Relaxed structures from a DFT study of Au on Mo's site in MoS2 (P63/mmc)

They can include metastable forms and reference structures, such as a clean host or a free molecule. Learned potentials proposed many of the starting structures, and made any amorphous part.

A periodic cell (AuMo17S36, charge -1), relaxed in r2SCAN+rVV10:
54
Lattice="9.5196 0 0 4.7598 8.2442 0 0 0 12.4361" pbc="T T T"
S 4.759 0.883 1.492
S 7.783 0.894 1.541
S 9.486 3.729 1.548
S 7.974 6.406 1.52
S 11.073 6.369 1.548
S 1.732 0.87 1.553
S 3.181 3.674 1.564
S 6.349 3.682 1.561
S 4.763 6.426 1.563
Au 9.501 1.276 3.108
Mo 3.28 1.836 3.109
Mo 6.221 1.855 3.11
Mo 4.766 4.597 3.109
Mo 7.923 4.639 3.109
Mo 11.111 4.575 3.112
Mo 6.447 7.261 3.108
Mo 9.514 7.318 3.109
Mo 12.612 7.268 3.107
S 1.729 0.871 4.663
S 4.755 0.88 4.726
S 7.784 0.895 4.671
S 3.183 3.673 4.656
S 6.349 3.682 4.658
S 9.488 3.731 4.676
S 4.763 6.427 4.654
S 7.973 6.406 4.698
S 11.075 6.371 4.669
S 3.173 1.829 7.775
S 6.345 1.829 7.775
S 9.518 1.829 7.771
S 4.758 4.578 7.771
S 7.933 4.575 7.77
S 11.103 4.574 7.769
S 6.345 7.322 7.774
S 9.52 7.324 7.773
S 12.69 7.323 7.773
Mo 1.589 0.916 9.327
Mo 4.763 0.915 9.328
Mo 7.937 0.915 9.327
Mo 3.175 3.665 9.327
Mo 6.349 3.666 9.327
Mo 9.522 3.665 9.326
Mo 4.762 6.411 9.327
Mo 7.937 6.409 9.327
Mo 11.109 6.408 9.327
S 3.172 1.828 10.881
S 6.346 1.828 10.882
S 9.518 1.828 10.882
S 4.758 4.577 10.883
S 7.933 4.574 10.884
S 11.102 4.573 10.884
S 6.345 7.322 10.88
S 9.52 7.32 10.881
S 12.69 7.322 10.882

A periodic cell (AuMo17S36, charge -1, atomic moments summing to 1.7 μB), relaxed in r2SCAN+rVV10:
54
Lattice="9.5196 0 0 4.7598 8.2442 0 0 0 12.4361" pbc="T T T"
S 1.748 0.856 1.532
S 4.776 0.871 1.474
S 9.514 3.753 1.543
S 7.965 6.397 1.525
S 11.08 6.415 1.526
S 7.813 0.919 1.553
S 3.139 3.651 1.576
S 6.339 3.682 1.562
S 4.756 6.406 1.571
Au 9.532 1.292 3.106
Mo 3.3 1.795 3.108
Mo 6.214 1.846 3.111
Mo 4.742 4.574 3.109
Mo 7.909 4.616 3.111
Mo 11.069 4.64 3.109
Mo 6.437 7.245 3.109
Mo 9.522 7.325 3.109
Mo 12.615 7.271 3.108
S 3.138 3.65 4.641
S 4.755 6.407 4.648
S 1.742 0.858 4.681
S 4.769 0.868 4.745
S 7.814 0.92 4.662
S 6.338 3.683 4.658
S 9.515 3.752 4.678
S 7.965 6.399 4.694
S 11.081 6.415 4.69
S 3.173 1.828 7.774
S 6.345 1.828 7.775
S 9.518 1.829 7.772
S 4.757 4.577 7.771
S 7.932 4.574 7.771
S 11.102 4.574 7.769
S 6.343 7.321 7.774
S 9.518 7.323 7.774
S 12.691 7.324 7.772
Mo 1.589 0.915 9.327
Mo 4.763 0.914 9.328
Mo 7.937 0.916 9.327
Mo 3.175 3.665 9.327
Mo 6.348 3.665 9.328
Mo 9.522 3.665 9.328
Mo 4.761 6.41 9.327
Mo 7.936 6.409 9.327
Mo 11.109 6.409 9.327
S 3.171 1.828 10.881
S 6.346 1.828 10.882
S 9.519 1.828 10.882
S 4.756 4.576 10.883
S 7.932 4.574 10.884
S 11.103 4.574 10.885
S 6.344 7.322 10.88
S 9.519 7.32 10.881
S 12.69 7.323 10.881

A periodic cell (AuMo17S36, charge +1), relaxed in r2SCAN+rVV10:
54
Lattice="9.5196 0 0 4.7598 8.2442 0 0 0 12.4361" pbc="T T T"
S 1.785 0.797 1.497
S 4.783 0.905 1.536
S 6.291 3.703 1.539
S 9.471 3.785 1.523
S 7.966 6.412 1.502
S 11.103 6.426 1.546
S 7.889 0.972 1.565
S 3.13 3.654 1.567
S 4.751 6.436 1.566
Au 9.633 1.356 3.13
Mo 3.22 1.81 3.115
Mo 6.271 1.903 3.11
Mo 4.72 4.596 3.108
Mo 7.854 4.629 3.099
Mo 11.025 4.609 3.099
Mo 6.454 7.257 3.112
Mo 9.526 7.318 3.107
Mo 12.643 7.328 3.109
S 3.127 3.66 4.648
S 1.794 0.791 4.741
S 4.785 0.9 4.684
S 7.872 0.962 4.666
S 6.297 3.707 4.673
S 9.471 3.768 4.67
S 4.748 6.431 4.655
S 7.973 6.398 4.71
S 11.1 6.417 4.666
S 3.173 1.84 7.777
S 6.342 1.843 7.777
S 9.519 1.841 7.775
S 4.754 4.591 7.777
S 7.931 4.588 7.775
S 11.102 4.589 7.773
S 6.345 7.333 7.778
S 9.52 7.338 7.777
S 12.69 7.337 7.774
Mo 1.59 0.928 9.328
Mo 4.763 0.929 9.33
Mo 7.937 0.93 9.327
Mo 3.174 3.679 9.328
Mo 6.348 3.68 9.329
Mo 9.522 3.678 9.326
Mo 4.761 6.427 9.329
Mo 7.938 6.424 9.328
Mo 11.11 6.424 9.328
S 3.171 1.841 10.881
S 6.346 1.841 10.88
S 9.518 1.841 10.879
S 4.753 4.59 10.88
S 7.932 4.588 10.879
S 11.101 4.589 10.881
S 6.344 7.335 10.879
S 9.521 7.335 10.88
S 12.687 7.339 10.88

A periodic cell (AuMo17S36, charge -3), relaxed in r2SCAN+rVV10:
54
Lattice="9.5196 0 0 4.7598 8.2442 0 0 0 12.4361" pbc="T T T"
S 4.779 0.882 1.458
S 9.511 3.754 1.537
S 7.964 6.411 1.526
S 11.072 6.42 1.512
S 1.729 0.884 1.554
S 7.806 0.91 1.552
S 3.15 3.656 1.57
S 6.348 3.678 1.563
S 4.761 6.399 1.571
Au 9.511 1.234 3.125
Mo 3.312 1.8 3.108
Mo 6.204 1.837 3.114
Mo 4.749 4.577 3.108
Mo 7.939 4.636 3.099
Mo 11.085 4.651 3.101
Mo 6.433 7.238 3.115
Mo 12.602 7.238 3.111
Mo 9.516 7.34 3.107
S 3.143 3.659 4.641
S 6.356 3.685 4.645
S 1.735 0.872 4.676
S 7.79 0.903 4.682
S 9.517 3.727 4.651
S 4.759 6.395 4.656
S 7.969 6.401 4.688
S 11.069 6.412 4.701
S 4.767 0.878 4.762
S 3.175 1.832 7.77
S 6.345 1.823 7.769
S 9.521 1.834 7.769
S 4.762 4.579 7.763
S 7.931 4.574 7.765
S 11.101 4.575 7.764
S 6.341 7.317 7.772
S 9.521 7.323 7.766
S 12.69 7.327 7.765
Mo 1.593 0.913 9.324
Mo 4.762 0.912 9.327
Mo 7.938 0.919 9.328
Mo 3.178 3.67 9.327
Mo 6.347 3.66 9.328
Mo 9.52 3.671 9.33
Mo 4.757 6.41 9.328
Mo 7.936 6.408 9.328
Mo 11.107 6.409 9.327
S 3.173 1.832 10.884
S 6.344 1.826 10.891
S 9.524 1.831 10.885
S 4.762 4.579 10.893
S 7.928 4.574 10.889
S 11.103 4.577 10.89
S 6.341 7.322 10.884
S 9.522 7.323 10.89
S 12.687 7.327 10.886

A periodic cell (AuMo17S36, charge -2, atomic moments summing to 0.9 μB), relaxed in r2SCAN+rVV10:
54
Lattice="9.5196 0 0 4.7598 8.2442 0 0 0 12.4361" pbc="T T T"
S 1.735 0.877 1.546
S 4.768 0.881 1.474
S 7.794 0.904 1.546
S 9.497 3.732 1.545
S 7.969 6.406 1.524
S 11.072 6.387 1.534
S 3.168 3.668 1.566
S 6.349 3.68 1.565
S 4.762 6.416 1.567
Au 9.508 1.259 3.11
Mo 3.296 1.824 3.108
Mo 6.21 1.843 3.112
Mo 4.757 4.588 3.108
Mo 7.927 4.636 3.107
Mo 11.099 4.604 3.11
Mo 6.443 7.253 3.11
Mo 9.512 7.326 3.108
Mo 12.607 7.256 3.108
S 1.729 0.878 4.668
S 4.759 0.876 4.744
S 7.792 0.906 4.67
S 3.168 3.668 4.651
S 6.351 3.683 4.651
S 9.5 3.728 4.674
S 4.761 6.416 4.652
S 7.97 6.405 4.693
S 11.074 6.388 4.682
S 3.174 1.83 7.773
S 6.345 1.828 7.773
S 9.518 1.83 7.77
S 4.758 4.578 7.767
S 7.933 4.574 7.766
S 11.102 4.574 7.766
S 6.343 7.321 7.773
S 9.52 7.324 7.77
S 12.69 7.324 7.77
Mo 1.59 0.915 9.326
Mo 4.763 0.915 9.329
Mo 7.937 0.916 9.328
Mo 3.175 3.666 9.327
Mo 6.349 3.666 9.327
Mo 9.521 3.666 9.328
Mo 4.761 6.411 9.328
Mo 7.937 6.408 9.327
Mo 11.108 6.408 9.327
S 3.172 1.829 10.884
S 6.346 1.828 10.885
S 9.52 1.829 10.884
S 4.758 4.577 10.887
S 7.931 4.574 10.887
S 11.102 4.574 10.888
S 6.344 7.322 10.882
S 9.52 7.321 10.885
S 12.69 7.324 10.884

A periodic cell (AuMo17S36, atomic moments summing to 0.8 μB), relaxed in r2SCAN+rVV10:
54
Lattice="9.5196 0 0 4.7598 8.2442 0 0 0 12.4361" pbc="T T T"
S 1.761 0.822 1.522
S 4.771 0.873 1.506
S 7.821 0.916 1.55
S 9.49 3.734 1.546
S 7.971 6.386 1.516
S 11.082 6.382 1.546
S 3.154 3.654 1.569
S 6.322 3.682 1.553
S 4.754 6.419 1.565
Au 9.551 1.298 3.102
Mo 3.266 1.811 3.108
Mo 6.238 1.864 3.11
Mo 4.744 4.584 3.11
Mo 7.886 4.612 3.113
Mo 11.072 4.588 3.114
Mo 6.449 7.247 3.107
Mo 9.519 7.303 3.11
Mo 12.621 7.286 3.107
S 1.755 0.826 4.689
S 4.768 0.871 4.712
S 7.826 0.92 4.66
S 3.156 3.651 4.652
S 6.321 3.681 4.669
S 9.491 3.742 4.684
S 4.754 6.421 4.651
S 7.969 6.39 4.704
S 11.085 6.387 4.673
S 3.172 1.822 7.776
S 6.344 1.823 7.775
S 9.518 1.821 7.773
S 4.756 4.571 7.773
S 7.93 4.568 7.773
S 11.103 4.568 7.771
S 6.344 7.315 7.776
S 9.519 7.317 7.775
S 12.689 7.317 7.774
Mo 1.589 0.908 9.328
Mo 4.763 0.909 9.328
Mo 7.936 0.909 9.327
Mo 3.175 3.659 9.327
Mo 6.348 3.66 9.328
Mo 9.522 3.658 9.326
Mo 4.761 6.405 9.328
Mo 7.936 6.403 9.327
Mo 11.108 6.403 9.327
S 3.172 1.821 10.88
S 6.345 1.822 10.88
S 9.518 1.821 10.88
S 4.755 4.57 10.881
S 7.931 4.567 10.881
S 11.103 4.567 10.882
S 6.344 7.315 10.879
S 9.519 7.314 10.88
S 12.688 7.317 10.881

A periodic cell (AuMo17S36, atomic moments summing to 2.6 μB), relaxed in r2SCAN+rVV10:
54
Lattice="9.5196 0 0 4.7598 8.2442 0 0 0 12.4361" pbc="T T T"
S 1.722 0.856 1.525
S 4.768 0.877 1.506
S 7.819 0.9 1.53
S 9.502 3.773 1.529
S 7.958 6.407 1.527
S 11.087 6.407 1.532
S 3.15 3.656 1.569
S 6.354 3.669 1.567
S 4.758 6.394 1.563
Au 9.515 1.335 3.1
Mo 3.256 1.804 3.107
Mo 6.252 1.827 3.11
Mo 4.749 4.569 3.11
Mo 7.936 4.629 3.115
Mo 11.076 4.62 3.111
Mo 6.415 7.254 3.108
Mo 9.519 7.319 3.11
Mo 12.63 7.269 3.107
S 1.713 0.861 4.685
S 4.765 0.877 4.711
S 7.825 0.904 4.68
S 3.15 3.654 4.651
S 6.353 3.667 4.655
S 9.502 3.781 4.7
S 4.757 6.395 4.654
S 7.956 6.412 4.693
S 11.09 6.411 4.686
S 3.172 1.826 7.775
S 6.344 1.826 7.775
S 9.518 1.828 7.774
S 4.758 4.575 7.774
S 7.931 4.574 7.772
S 11.103 4.574 7.772
S 6.344 7.321 7.775
S 9.518 7.322 7.775
S 12.692 7.322 7.774
Mo 1.589 0.914 9.328
Mo 4.763 0.913 9.328
Mo 7.938 0.915 9.327
Mo 3.175 3.664 9.327
Mo 6.349 3.664 9.327
Mo 9.522 3.664 9.327
Mo 4.762 6.41 9.328
Mo 7.936 6.408 9.327
Mo 11.109 6.409 9.326
S 3.171 1.827 10.88
S 6.346 1.826 10.88
S 9.518 1.827 10.88
S 4.757 4.574 10.881
S 7.931 4.574 10.881
S 11.103 4.574 10.882
S 6.345 7.321 10.88
S 9.518 7.32 10.879
S 12.69 7.322 10.88

A periodic cell (AuMo17S36, charge +1), relaxed in r2SCAN+rVV10:
54
Lattice="9.5196 0 0 4.7598 8.2442 0 0 0 12.4361" pbc="T T T"
S 9.528 3.826 1.428
S 4.826 0.893 1.534
S 3.193 3.628 1.539
S 6.329 3.682 1.508
S 7.989 6.429 1.492
S 11.17 6.449 1.519
S 1.767 0.828 1.566
S 8.004 1.005 1.625
S 4.803 6.444 1.573
Mo 7.915 4.597 3.031
Mo 11.078 4.599 3.025
Mo 3.278 1.794 3.123
Mo 6.324 1.889 3.106
Mo 4.772 4.585 3.09
Mo 6.501 7.25 3.139
Mo 9.581 7.302 3.091
Mo 12.688 7.314 3.119
Au 9.672 1.341 3.28
S 3.165 3.654 4.621
S 6.357 3.699 4.641
S 9.535 3.655 4.56
S 11.134 6.362 4.646
S 4.846 0.881 4.686
S 7.866 0.899 4.726
S 8.041 6.335 4.679
S 4.795 6.399 4.663
S 1.887 0.751 4.8
S 3.175 1.831 7.777
S 6.341 1.832 7.775
S 9.519 1.83 7.768
S 4.752 4.578 7.774
S 7.929 4.575 7.773
S 11.101 4.576 7.77
S 6.343 7.318 7.776
S 9.517 7.325 7.774
S 12.689 7.323 7.771
Mo 1.587 0.915 9.324
Mo 4.761 0.915 9.329
Mo 7.935 0.917 9.323
Mo 3.171 3.666 9.328
Mo 6.345 3.667 9.329
Mo 9.52 3.664 9.325
Mo 4.757 6.413 9.329
Mo 7.934 6.41 9.328
Mo 11.107 6.411 9.326
S 3.168 1.827 10.881
S 6.346 1.828 10.88
S 9.518 1.828 10.877
S 4.752 4.579 10.881
S 7.929 4.576 10.878
S 11.101 4.578 10.88
S 6.342 7.325 10.878
S 9.519 7.323 10.88
S 12.687 7.329 10.88

A periodic cell (AuMo17S36, atomic moments summing to 0.8 μB), relaxed in r2SCAN+rVV10:
54
Lattice="9.5196 0 0 4.7598 8.2442 0 0 0 12.4361" pbc="T T T"
S 1.827 0.833 1.441
S 4.793 0.91 1.489
S 7.785 0.918 1.472
S 4.77 6.448 1.543
S 8.005 6.38 1.531
S 3.155 3.709 1.583
S 6.35 3.734 1.572
S 9.516 3.675 1.65
S 11.083 6.388 1.554
Au 9.569 1.352 2.942
Mo 3.29 1.852 3.087
Mo 6.255 1.906 3.096
Mo 4.76 4.631 3.114
Mo 6.469 7.302 3.07
Mo 9.538 7.343 3.115
Mo 12.633 7.337 3.08
Mo 7.898 4.643 3.176
Mo 11.088 4.635 3.172
S 1.704 0.922 4.609
S 7.911 1.013 4.584
S 4.772 6.489 4.629
S 4.783 0.919 4.704
S 3.181 3.686 4.667
S 6.318 3.716 4.69
S 7.96 6.469 4.709
S 11.121 6.469 4.686
S 9.508 3.846 4.78
S 3.174 1.838 7.763
S 6.349 1.839 7.762
S 9.522 1.837 7.762
S 4.758 4.591 7.76
S 7.932 4.586 7.761
S 11.107 4.586 7.759
S 6.346 7.335 7.763
S 9.523 7.334 7.761
S 12.693 7.337 7.761
Mo 1.591 0.926 9.319
Mo 4.765 0.925 9.314
Mo 7.939 0.927 9.318
Mo 3.177 3.676 9.315
Mo 6.349 3.677 9.315
Mo 9.524 3.674 9.313
Mo 4.763 6.423 9.316
Mo 7.938 6.419 9.314
Mo 11.111 6.42 9.315
S 3.177 1.841 10.867
S 6.346 1.841 10.867
S 9.522 1.839 10.874
S 4.759 4.588 10.87
S 7.935 4.584 10.869
S 11.105 4.585 10.871
S 6.348 7.33 10.868
S 9.522 7.332 10.867
S 12.692 7.333 10.87

A periodic cell (AuMo37S76, atomic moments summing to 0.8 μB), relaxed in r2SCAN+rVV10:
114
Lattice="-11.1062 -8.2442 0 1.5866 -13.7404 0 -3.1732 -5.4962 12.4361" pbc="T T T"
S -9.55 -18.218 1.548
S -1.65 -15.593 1.541
S -9.545 -12.807 1.55
S -3.236 -12.829 1.534
S -0.139 -12.833 1.542
S -7.9 -10.11 1.539
S -9.38 -7.381 1.528
S -6.305 -7.342 1.535
S -6.382 -18.305 1.565
S -4.794 -15.571 1.55
S -7.953 -15.536 1.558
S -6.373 -12.822 1.551
S -11.126 -10.066 1.566
S -4.762 -10.077 1.554
S -1.61 -10.044 1.561
S -3.178 -7.31 1.55
S -0.025 -7.286 1.554
S -4.785 -4.575 1.554
S -1.607 -4.562 1.55
Au -9.513 -20.696 3.1
Mo -6.243 -20.148 3.109
Mo -7.971 -17.355 3.116
Mo -4.785 -17.394 3.111
Mo -3.214 -14.655 3.11
Mo -0.107 -14.692 3.107
Mo -9.541 -14.623 3.113
Mo -6.365 -14.639 3.112
Mo -11.127 -11.898 3.11
Mo -7.949 -11.913 3.112
Mo -4.791 -11.912 3.112
Mo -1.719 -11.87 3.11
Mo -9.438 -9.215 3.108
Mo -6.337 -9.169 3.111
Mo -3.19 -9.136 3.112
Mo -0.039 -9.101 3.115
Mo -4.756 -6.407 3.111
Mo -1.603 -6.38 3.112
Mo -3.2 -3.66 3.11
S -7.8 -21.116 4.681
S -6.38 -18.308 4.658
S -3.197 -18.315 4.668
S -9.55 -18.21 4.684
S -4.792 -15.572 4.672
S -1.647 -15.59 4.678
S -11.133 -15.528 4.672
S -7.952 -15.534 4.668
S -9.548 -12.806 4.675
S -6.372 -12.823 4.674
S -3.234 -12.83 4.687
S -0.131 -12.828 4.667
S -11.127 -10.063 4.651
S -7.903 -10.106 4.683
S -4.762 -10.077 4.669
S -1.612 -10.047 4.663
S -6.306 -7.341 4.686
S -3.178 -7.309 4.673
S -1.607 -4.561 4.671
S -11.107 -22.9 7.773
S -9.518 -20.152 7.768
S -6.345 -20.152 7.77
S -11.105 -17.403 7.769
S -7.932 -17.402 7.767
S -4.758 -17.403 7.773
S -1.585 -17.403 7.776
S -12.693 -14.655 7.774
S -9.518 -14.656 7.771
S -6.344 -14.655 7.772
S -3.171 -14.655 7.774
S -11.106 -11.908 7.774
S -7.932 -11.908 7.773
S -4.758 -11.907 7.774
S -1.586 -11.908 7.773
S -9.519 -9.161 7.771
S -6.345 -9.16 7.772
S -3.172 -9.158 7.772
S -4.757 -6.41 7.774
Mo -9.521 -23.816 9.328
Mo -11.105 -21.069 9.328
Mo -7.933 -21.069 9.326
Mo -12.692 -18.32 9.327
Mo -9.518 -18.32 9.323
Mo -6.347 -18.319 9.326
Mo -3.172 -18.32 9.33
Mo -11.105 -15.573 9.326
Mo -7.931 -15.573 9.326
Mo -4.758 -15.571 9.328
Mo -1.586 -15.571 9.332
Mo -12.692 -12.824 9.331
Mo -9.519 -12.824 9.328
Mo -6.345 -12.824 9.328
Mo -3.172 -12.825 9.33
Mo -7.933 -10.076 9.328
Mo -4.759 -10.076 9.328
Mo -6.346 -7.328 9.327
Mo -3.173 -7.328 9.329
S -11.105 -22.898 10.886
S -7.933 -22.899 10.883
S -12.691 -20.151 10.884
S -9.518 -20.151 10.881
S -6.346 -20.151 10.881
S -11.104 -17.405 10.881
S -7.933 -17.404 10.881
S -4.76 -17.403 10.884
S -1.585 -17.403 10.888
S -12.69 -14.657 10.884
S -9.518 -14.657 10.882
S -6.345 -14.655 10.883
S -3.172 -14.655 10.887
S -11.104 -11.907 10.885
S -7.932 -11.907 10.884
S -4.759 -11.907 10.884
S -6.346 -9.159 10.883
S -3.172 -9.16 10.884
S -4.76 -6.412 10.885

A periodic cell (AuMo37S76, charge -1), relaxed in r2SCAN+rVV10:
114
Lattice="-11.1062 -8.2442 0 1.5866 -13.7404 0 -3.1732 -5.4962 12.4361" pbc="T T T"
S -9.53 -18.15 1.539
S -4.784 -15.591 1.548
S -1.643 -15.615 1.54
S -0.129 -12.857 1.544
S -9.524 -12.797 1.544
S -6.346 -12.825 1.547
S -3.218 -12.849 1.534
S -7.875 -10.117 1.534
S -9.368 -7.382 1.539
S -6.286 -7.357 1.532
S -3.157 -7.325 1.55
S -1.598 -4.564 1.549
S -6.387 -18.32 1.571
S -7.933 -15.514 1.554
S -11.11 -10.084 1.565
S -4.729 -10.086 1.552
S -1.558 -10.064 1.569
S -0.009 -7.261 1.551
S -4.78 -4.595 1.552
Au -9.503 -20.762 3.105
Mo -6.233 -20.174 3.108
Mo -4.781 -17.411 3.109
Mo -7.963 -17.324 3.11
Mo -3.209 -14.674 3.108
Mo -0.091 -14.738 3.107
Mo -9.524 -14.602 3.11
Mo -6.345 -14.637 3.109
Mo -11.113 -11.905 3.109
Mo -7.92 -11.914 3.109
Mo -4.766 -11.92 3.109
Mo -1.693 -11.912 3.109
Mo -9.423 -9.255 3.108
Mo -6.308 -9.18 3.109
Mo -3.155 -9.152 3.11
Mo 0.007 -9.066 3.111
Mo -4.744 -6.427 3.109
Mo -1.593 -6.377 3.11
Mo -3.201 -3.678 3.109
S -6.386 -18.321 4.648
S -7.786 -21.12 4.673
S -3.193 -18.335 4.667
S -9.529 -18.149 4.683
S -4.783 -15.59 4.67
S -1.642 -15.613 4.676
S -11.116 -15.504 4.67
S -7.933 -15.514 4.666
S -0.127 -12.854 4.669
S -9.524 -12.797 4.674
S -6.346 -12.825 4.672
S -3.219 -12.85 4.683
S -11.111 -10.083 4.652
S -7.876 -10.117 4.683
S -4.729 -10.086 4.666
S -1.559 -10.065 4.65
S -6.287 -7.357 4.686
S -3.158 -7.325 4.67
S -1.598 -4.563 4.67
S -11.109 -22.902 7.774
S -9.52 -20.152 7.766
S -6.345 -20.152 7.769
S -11.106 -17.402 7.764
S -7.932 -17.401 7.764
S -4.757 -17.403 7.773
S -1.586 -17.403 7.779
S -12.694 -14.653 7.773
S -9.519 -14.654 7.769
S -6.343 -14.655 7.771
S -3.17 -14.655 7.775
S -11.108 -11.908 7.775
S -7.933 -11.908 7.773
S -4.759 -11.907 7.772
S -1.587 -11.908 7.771
S -9.521 -9.162 7.772
S -6.346 -9.159 7.771
S -3.172 -9.158 7.771
S -4.758 -6.41 7.774
Mo -9.521 -23.815 9.329
Mo -11.106 -21.068 9.326
Mo -7.933 -21.068 9.324
Mo -12.691 -18.319 9.325
Mo -9.519 -18.318 9.319
Mo -6.347 -18.318 9.324
Mo -3.173 -18.32 9.332
Mo -11.106 -15.573 9.324
Mo -7.932 -15.572 9.324
Mo -4.758 -15.571 9.328
Mo -1.586 -15.57 9.335
Mo -12.692 -12.824 9.332
Mo -9.519 -12.823 9.328
Mo -6.346 -12.823 9.328
Mo -3.173 -12.824 9.329
Mo -7.933 -10.076 9.327
Mo -4.759 -10.076 9.326
Mo -6.346 -7.327 9.327
Mo -3.173 -7.328 9.328
S -11.105 -22.896 10.888
S -7.934 -22.898 10.883
S -12.691 -20.15 10.883
S -6.347 -20.15 10.88
S -9.518 -20.149 10.878
S -11.104 -17.405 10.878
S -7.934 -17.403 10.878
S -4.763 -17.403 10.884
S -1.586 -17.403 10.891
S -12.69 -14.659 10.884
S -9.518 -14.657 10.881
S -6.346 -14.655 10.883
S -3.173 -14.653 10.889
S -11.104 -11.908 10.886
S -7.932 -11.907 10.883
S -4.76 -11.906 10.883
S -6.346 -9.16 10.882
S -3.172 -9.16 10.882
S -4.761 -6.413 10.886

A periodic cell (AuMo37S76, charge +1), relaxed in r2SCAN+rVV10:
114
Lattice="-11.1062 -8.2442 0 1.5866 -13.7404 0 -3.1732 -5.4962 12.4361" pbc="T T T"
S -9.536 -18.222 1.535
S -4.772 -15.566 1.545
S -1.63 -15.598 1.537
S -7.931 -15.535 1.545
S -0.105 -12.852 1.545
S -9.53 -12.814 1.545
S -6.349 -12.823 1.548
S -3.205 -12.825 1.54
S -7.894 -10.115 1.536
S -4.756 -10.072 1.549
S -9.394 -7.388 1.533
S -6.316 -7.339 1.542
S -3.176 -7.309 1.543
S -0.018 -7.283 1.544
S -1.592 -4.567 1.546
S -6.35 -18.313 1.553
S -11.11 -10.074 1.571
S -1.606 -10.05 1.551
S -4.77 -4.576 1.55
Au -9.503 -20.701 3.134
Mo -6.259 -20.128 3.11
Mo -7.956 -17.364 3.095
Mo -4.769 -17.39 3.106
Mo -3.19 -14.659 3.109
Mo -0.097 -14.705 3.115
Mo -9.526 -14.632 3.104
Mo -6.346 -14.643 3.107
Mo -11.112 -11.912 3.11
Mo -7.934 -11.921 3.109
Mo -4.769 -11.905 3.108
Mo -1.681 -11.861 3.109
Mo -9.426 -9.221 3.116
Mo -6.336 -9.173 3.11
Mo -3.179 -9.135 3.106
Mo -0.01 -9.111 3.096
Mo -4.755 -6.409 3.107
Mo -1.6 -6.386 3.107
Mo -3.184 -3.668 3.108
S -9.536 -18.252 4.644
S -7.789 -21.14 4.71
S -6.356 -18.309 4.654
S -3.186 -18.317 4.665
S -4.774 -15.568 4.67
S -1.635 -15.603 4.683
S -11.121 -15.536 4.662
S -7.935 -15.546 4.661
S -0.124 -12.865 4.698
S -9.529 -12.82 4.671
S -6.349 -12.825 4.669
S -3.206 -12.825 4.678
S -11.111 -10.08 4.657
S -7.889 -10.121 4.686
S -4.753 -10.071 4.667
S -1.6 -10.046 4.657
S -6.313 -7.337 4.676
S -3.174 -7.309 4.67
S -1.593 -4.57 4.671
S -11.107 -22.901 7.772
S -9.518 -20.151 7.767
S -6.343 -20.151 7.771
S -11.104 -17.402 7.767
S -7.931 -17.402 7.767
S -4.758 -17.403 7.772
S -1.585 -17.403 7.775
S -12.692 -14.655 7.772
S -9.518 -14.656 7.768
S -6.344 -14.655 7.771
S -3.171 -14.655 7.773
S -11.106 -11.907 7.772
S -7.931 -11.908 7.771
S -4.758 -11.907 7.772
S -1.586 -11.907 7.772
S -9.518 -9.161 7.771
S -6.344 -9.159 7.772
S -3.171 -9.158 7.772
S -4.758 -6.41 7.773
Mo -9.519 -23.815 9.326
Mo -11.104 -21.068 9.325
Mo -7.932 -21.068 9.324
Mo -12.69 -18.318 9.326
Mo -9.518 -18.318 9.322
Mo -6.346 -18.319 9.325
Mo -3.172 -18.319 9.329
Mo -11.104 -15.572 9.324
Mo -7.931 -15.572 9.325
Mo -4.758 -15.57 9.327
Mo -1.585 -15.57 9.33
Mo -12.691 -12.824 9.328
Mo -9.518 -12.824 9.325
Mo -6.345 -12.823 9.326
Mo -3.171 -12.823 9.328
Mo -7.931 -10.076 9.327
Mo -4.758 -10.075 9.327
Mo -6.345 -7.327 9.327
Mo -3.172 -7.327 9.328
S -11.104 -22.897 10.883
S -7.932 -22.899 10.88
S -12.69 -20.151 10.882
S -9.517 -20.151 10.878
S -6.346 -20.151 10.88
S -11.103 -17.404 10.879
S -7.932 -17.403 10.879
S -4.76 -17.403 10.882
S -1.585 -17.403 10.885
S -12.689 -14.657 10.882
S -9.517 -14.656 10.88
S -6.345 -14.655 10.881
S -3.172 -14.654 10.885
S -11.103 -11.908 10.882
S -7.932 -11.908 10.881
S -4.758 -11.907 10.882
S -6.345 -9.16 10.882
S -3.171 -9.159 10.882
S -4.76 -6.412 10.884
